Relaxed structures: Ge

In pure Ge, one Ge atom in 48 (site 1 of 2) was replaced by W or Re. All runs used one cell of 48 atoms, in which the atoms and the lattice relaxed.

W substituting for Ge (site 1 of 2) in Ge (P43212), 1 in 48, spin-polarized, relaxed in HSE06:
{"group": "C2", "cell": {"a": 14.143, "b": 16.749, "c": 11.014, "beta": 129.94}, "sites": [["Ge", "2a", 0, 0.5445, 0], ["Ge", "2b", 0, 0.2097, 0.5], ["Ge", "2b", 0, 0.7055, 0.5], ["Ge", "4c", 0.0708, 0.1154, 0.3978], ["Ge", "4c", 0.0724, 0.3846, 0.3922], ["Ge", "4c", 0.0752, 0.6139, 0.4005], ["Ge", "4c", 0.0781, 0.7522, 0.9102], ["Ge", "4c", 0.0812, 0.8821, 0.4101], ["Ge", "4c", 0.0878, 0.2502, 0.9187], ["Ge", "4c", 0.1118, 0.8001, 0.7272], ["Ge", "4c", 0.1158, 0.4503, 0.2274], ["Ge", "4c", 0.1173, 0.3019, 0.733], ["Ge", "4c", 0.1182, 0.9474, 0.2423], ["Ge", "4c", 0.1267, 0.1971, 0.262], ["Ge", "4c", 0.1351, 0.552, 0.7676], ["Ge", "4c", 0.1364, 0.6999, 0.2744], ["Ge", "4c", 0.1383, 0.0528, 0.7717], ["Ge", "4c", 0.1654, 0.4975, 0.583], ["Ge", "4c", 0.1687, 0.0008, 0.5873], ["Ge", "4c", 0.171, 0.8674, 0.0978], ["Ge", "4c", 0.1723, 0.133, 0.0976], ["Ge", "4c", 0.1731, 0.6379, 0.1002], ["Ge", "4c", 0.1801, 0.3661, 0.1019], ["Ge", "4c", 0.245, 0.2905, 0.4917], ["Ge", "4c", 0.2487, 0.9599, 0.0012], ["W", "2a", 0, 0.034, 0]]}

W substituting for Ge (site 1 of 2) in Ge (P43212), 1 in 48, spin-polarized, relaxed in PBEsol (doubtful):
{"group": "C2", "cell": {"a": 13.983, "b": 16.645, "c": 10.943, "beta": 129.55}, "sites": [["Ge", "2a", 0, 0.4531, 0], ["Ge", "2b", 0, 0.2904, 0.5], ["Ge", "2b", 0, 0.7966, 0.5], ["Ge", "4c", 0.0698, 0.13, 0.9084], ["Ge", "4c", 0.0757, 0.6343, 0.9005], ["Ge", "4c", 0.0776, 0.8708, 0.9063], ["Ge", "4c", 0.0779, 0.3606, 0.9023], ["Ge", "4c", 0.0795, 0.4986, 0.4084], ["Ge", "4c", 0.0797, 0.0038, 0.4152], ["Ge", "4c", 0.1107, 0.1987, 0.7355], ["Ge", "4c", 0.111, 0.7008, 0.7266], ["Ge", "4c", 0.1147, 0.5487, 0.2259], ["Ge", "4c", 0.1309, 0.0506, 0.2444], ["Ge", "4c", 0.131, 0.803, 0.2592], ["Ge", "4c", 0.1343, 0.2987, 0.2764], ["Ge", "4c", 0.137, 0.9487, 0.7665], ["Ge", "4c", 0.1372, 0.4472, 0.7719], ["Ge", "4c", 0.1645, 0.6183, 0.5848], ["Ge", "4c", 0.1696, 0.2465, 0.0952], ["Ge", "4c", 0.1724, 0.7514, 0.0835], ["Ge", "4c", 0.175, 0.3839, 0.5993], ["Ge", "4c", 0.1769, 0.1158, 0.6102], ["Ge", "4c", 0.178, 0.8861, 0.596], ["Ge", "4c", 0.2454, 0.7083, 0.4886], ["Ge", "4c", 0.2475, 0.0408, 0.9987], ["W", "2a", 0, 0.9689, 0]]}

W substituting for Ge (site 1 of 2) in Ge (P43212), 1 in 48, spin-polarized, relaxed in r2SCAN:
{"group": "C2", "cell": {"a": 14.205, "b": 16.784, "c": 11.037, "beta": 130.0}, "sites": [["Ge", "2a", 0, 0.5438, 0], ["Ge", "2b", 0, 0.2097, 0.5], ["Ge", "2b", 0, 0.7062, 0.5], ["Ge", "4c", 0.0688, 0.115, 0.3971], ["Ge", "4c", 0.0729, 0.6138, 0.3996], ["Ge", "4c", 0.0742, 0.3848, 0.3922], ["Ge", "4c", 0.0789, 0.752, 0.9115], ["Ge", "4c", 0.0823, 0.8827, 0.4079], ["Ge", "4c", 0.0878, 0.2504, 0.9193], ["Ge", "4c", 0.1098, 0.8007, 0.727], ["Ge", "4c", 0.1146, 0.3021, 0.7319], ["Ge", "4c", 0.1174, 0.4498, 0.2272], ["Ge", "4c", 0.1191, 0.9475, 0.2398], ["Ge", "4c", 0.1256, 0.1969, 0.2628], ["Ge", "4c", 0.1345, 0.6994, 0.2743], ["Ge", "4c", 0.1371, 0.5521, 0.7681], ["Ge", "4c", 0.14, 0.0528, 0.7719], ["Ge", "4c", 0.1654, 0.4977, 0.5823], ["Ge", "4c", 0.1682, 0.0007, 0.5863], ["Ge", "4c", 0.1716, 0.1336, 0.0985], ["Ge", "4c", 0.1717, 0.6377, 0.1008], ["Ge", "4c", 0.1741, 0.8668, 0.0994], ["Ge", "4c", 0.1821, 0.3659, 0.1026], ["Ge", "4c", 0.2454, 0.2901, 0.4925], ["Ge", "4c", 0.2485, 0.9601, 0.001], ["W", "2a", 0, 0.0353, 0]]}

Re substituting for Ge (site 1 of 2) in Ge (P43212), 1 in 48, spin-polarized, relaxed in HSE06:
{"group": "C2", "cell": {"a": 14.137, "b": 16.696, "c": 11.007, "beta": 129.84}, "sites": [["Ge", "2a", 0, 0.4554, 0], ["Ge", "2b", 0, 0.2894, 0.5], ["Ge", "2b", 0, 0.7938, 0.5], ["Ge", "4c", 0.0708, 0.871, 0.9053], ["Ge", "4c", 0.0726, 0.3617, 0.8994], ["Ge", "4c", 0.0752, 0.1309, 0.9062], ["Ge", "4c", 0.0772, 0.635, 0.8982], ["Ge", "4c", 0.0815, 0.4993, 0.4127], ["Ge", "4c", 0.0825, 0.002, 0.4192], ["Ge", "4c", 0.1116, 0.5497, 0.2271], ["Ge", "4c", 0.1153, 0.6996, 0.7274], ["Ge", "4c", 0.1161, 0.1977, 0.7346], ["Ge", "4c", 0.1222, 0.0505, 0.2418], ["Ge", "4c", 0.132, 0.9474, 0.7692], ["Ge", "4c", 0.1328, 0.4472, 0.7709], ["Ge", "4c", 0.1366, 0.8032, 0.2629], ["Ge", "4c", 0.1381, 0.3, 0.2747], ["Ge", "4c", 0.168, 0.2476, 0.0903], ["Ge", "4c", 0.1698, 0.7516, 0.0808], ["Ge", "4c", 0.1717, 0.3842, 0.6005], ["Ge", "4c", 0.1729, 0.6169, 0.5932], ["Ge", "4c", 0.1747, 0.8857, 0.6013], ["Ge", "4c", 0.1806, 0.1153, 0.609], ["Ge", "4c", 0.2465, 0.7091, 0.4921], ["Ge", "4c", 0.2497, 0.04, 0.9993], ["Re", "2a", 0, 0.97, 0]]}

Re substituting for Ge (site 1 of 2) in Ge (P43212), 1 in 48, spin-polarized, relaxed in PBEsol:
{"group": "C2", "cell": {"a": 13.951, "b": 16.621, "c": 10.926, "beta": 129.38}, "sites": [["Ge", "2a", 0, 0.4531, 0], ["Ge", "2b", 0, 0.2902, 0.5], ["Ge", "2b", 0, 0.7961, 0.5], ["Ge", "4c", 0.0711, 0.1298, 0.9097], ["Ge", "4c", 0.0746, 0.6355, 0.9013], ["Ge", "4c", 0.0748, 0.8736, 0.9104], ["Ge", "4c", 0.0781, 0.3608, 0.9016], ["Ge", "4c", 0.0792, 0.4987, 0.4084], ["Ge", "4c", 0.0797, 0.0028, 0.4164], ["Ge", "4c", 0.1104, 0.701, 0.7272], ["Ge", "4c", 0.1114, 0.1985, 0.7357], ["Ge", "4c", 0.1147, 0.5486, 0.2259], ["Ge", "4c", 0.129, 0.0494, 0.244], ["Ge", "4c", 0.1317, 0.8022, 0.2627], ["Ge", "4c", 0.1337, 0.2985, 0.2755], ["Ge", "4c", 0.1365, 0.9475, 0.7692], ["Ge", "4c", 0.1376, 0.4477, 0.7711], ["Ge", "4c", 0.1656, 0.6172, 0.5886], ["Ge", "4c", 0.1699, 0.2468, 0.0948], ["Ge", "4c", 0.1724, 0.7526, 0.0847], ["Ge", "4c", 0.1747, 0.3835, 0.5975], ["Ge", "4c", 0.1769, 0.1153, 0.6099], ["Ge", "4c", 0.1784, 0.8856, 0.598], ["Ge", "4c", 0.2462, 0.7072, 0.4914], ["Ge", "4c", 0.249, 0.0413, 0.9991], ["Re", "2a", 0, 0.9727, 0]]}

Re substituting for Ge (site 1 of 2) in Ge (P43212), 1 in 48, spin-polarized, relaxed in r2SCAN:
{"group": "C2", "cell": {"a": 14.198, "b": 16.741, "c": 11.037, "beta": 129.96}, "sites": [["Ge", "2a", 0, 0.4561, 0], ["Ge", "2b", 0, 0.2897, 0.5], ["Ge", "2b", 0, 0.7932, 0.5], ["Ge", "4c", 0.0695, 0.87, 0.9046], ["Ge", "4c", 0.0706, 0.362, 0.8988], ["Ge", "4c", 0.0764, 0.1319, 0.9037], ["Ge", "4c", 0.0788, 0.6351, 0.8976], ["Ge", "4c", 0.0822, 0.4995, 0.4138], ["Ge", "4c", 0.0834, 0.0017, 0.4197], ["Ge", "4c", 0.1097, 0.5503, 0.2269], ["Ge", "4c", 0.117, 0.6991, 0.7272], ["Ge", "4c", 0.1176, 0.1976, 0.7329], ["Ge", "4c", 0.1189, 0.0506, 0.2389], ["Ge", "4c", 0.1307, 0.9473, 0.7696], ["Ge", "4c", 0.1312, 0.4472, 0.7711], ["Ge", "4c", 0.1385, 0.8034, 0.2637], ["Ge", "4c", 0.1398, 0.3005, 0.2744], ["Ge", "4c", 0.1675, 0.2479, 0.0888], ["Ge", "4c", 0.1693, 0.7512, 0.0805], ["Ge", "4c", 0.1707, 0.3847, 0.6015], ["Ge", "4c", 0.1733, 0.8858, 0.602], ["Ge", "4c", 0.176, 0.6164, 0.5952], ["Ge", "4c", 0.1822, 0.115, 0.6086], ["Ge", "4c", 0.247, 0.7094, 0.4932], ["Ge", "4c", 0.2492, 0.0399, 0.9995], ["Re", "2a", 0, 0.9682, 0]]}
